Relaxed structures: HfSnO4

Hydrostatic pressure was applied to HfSnO4. The atoms and the lattice relaxed at each pressure.

HfSnO4 (P4/mmm), unstable to distortion according to a learned potential, relaxed in LDA (SIESTA):
{"group": "P4/mmm", "cell": {"a": 3.568, "c": 5.045}, "sites": [["Hf", "1a", 0, 0, 0], ["O", "4i", 0, 0.5, 0.2464], ["Sn", "1d", 0.5, 0.5, 0.5]]}

HfSnO4 (P4/mmm), at 4 GPa, relaxed in r2SCAN (VASP):
{"group": "P4/mmm", "cell": {"a": 3.559, "c": 5.034}, "sites": [["Hf", "1a", 0, 0, 0], ["O", "4i", 0, 0.5, 0.2491], ["Sn", "1d", 0.5, 0.5, 0.5]]}

HfSnO4 (P4/mmm), at 4 GPa, relaxed in PBEsol (GPAW):
{"group": "P4/mmm", "cell": {"a": 3.562, "c": 5.039}, "sites": [["Hf", "1a", 0, 0, 0], ["O", "4i", 0, 0.5, 0.25], ["Sn", "1d", 0.5, 0.5, 0.5]]}

HfSnO4 (P4/mmm), at 4 GPa, relaxed in LDA (SIESTA):
{"group": "P4/mmm", "cell": {"a": 3.549, "c": 5.019}, "sites": [["Hf", "1a", 0, 0, 0], ["O", "4i", 0, 0.5, 0.2466], ["Sn", "1d", 0.5, 0.5, 0.5]]}

HfSnO4 (P4/mmm), at 8 GPa, relaxed in r2SCAN (VASP):
{"group": "P4/mmm", "cell": {"a": 3.542, "c": 5.011}, "sites": [["Hf", "1a", 0, 0, 0], ["O", "4i", 0, 0.5, 0.2493], ["Sn", "1d", 0.5, 0.5, 0.5]]}

HfSnO4 (P4/mmm), at 8 GPa, relaxed in PBEsol (GPAW):
{"group": "P4/mmm", "cell": {"a": 3.545, "c": 5.014}, "sites": [["Hf", "1a", 0, 0, 0], ["O", "4i", 0, 0.5, 0.2503], ["Sn", "1d", 0.5, 0.5, 0.5]]}

HfSnO4 (P4/mmm), at 8 GPa, relaxed in LDA (SIESTA):
{"group": "P4/mmm", "cell": {"a": 3.532, "c": 4.995}, "sites": [["Hf", "1a", 0, 0, 0], ["O", "4i", 0, 0.5, 0.2468], ["Sn", "1d", 0.5, 0.5, 0.5]]}

HfSnO4 (P4/mmm), at 12 GPa, relaxed in r2SCAN (VASP):
{"group": "P4/mmm", "cell": {"a": 3.526, "c": 4.988}, "sites": [["Hf", "1a", 0, 0, 0], ["O", "4i", 0, 0.5, 0.2495], ["Sn", "1d", 0.5, 0.5, 0.5]]}

HfSnO4 (P4/mmm), at 12 GPa, relaxed in PBEsol (GPAW):
{"group": "P4/mmm", "cell": {"a": 3.528, "c": 4.99}, "sites": [["Hf", "1a", 0, 0, 0], ["O", "4i", 0, 0.5, 0.2505], ["Sn", "1d", 0.5, 0.5, 0.5]]}

HfSnO4 (P4/mmm), at 12 GPa, relaxed in LDA (SIESTA):
{"group": "P4/mmm", "cell": {"a": 3.516, "c": 4.972}, "sites": [["Hf", "1a", 0, 0, 0], ["O", "4i", 0, 0.5, 0.247], ["Sn", "1d", 0.5, 0.5, 0.5]]}
